Relaxed structures: PtGe

In PtGe, a fraction x of the Pt atoms was replaced by Pd. Every composition used one cell of 8 atoms with 4 of these sites, and the atoms and the lattice relaxed.

PtGe (Pnma), relaxed in TM (VASP):
{"group": "Pnma", "cell": {"a": 5.734, "b": 3.666, "c": 6.115}, "sites": [["Ge", "4c", 0.186, 0.75, 0.5854], ["Pt", "4c", 0.0035, 0.75, 0.191]]}

PdPtGe2 (Pmn21), relaxed in HSE12s (our DFT code):
{"group": "Pmn2_1", "cell": {"a": 3.657, "b": 5.722, "c": 6.144}, "sites": [["Ge", "2a", 0, 0.0594, 0.0859], ["Ge", "2a", 0, 0.5646, 0.4138], ["Pd", "2a", 0, 0.7481, 0.8081], ["Pt", "2a", 0, 0.2497, 0.6922]]}

PdPtGe2 (Pmn21), relaxed in HSE06 (our DFT code):
{"group": "Pmn2_1", "cell": {"a": 3.675, "b": 5.72, "c": 6.144}, "sites": [["Ge", "2a", 0, 0.0597, 0.0867], ["Ge", "2a", 0, 0.565, 0.4131], ["Pd", "2a", 0, 0.7479, 0.8085], ["Pt", "2a", 0, 0.2495, 0.6917]]}

PdGe (Pnma), relaxed in HSE12s (our DFT code):
{"group": "Pnma", "cell": {"a": 5.879, "b": 3.427, "c": 6.324}, "sites": [["Ge", "4c", 0.1875, 0.75, 0.5728], ["Pd", "4c", 0.0031, 0.75, 0.1919]]}
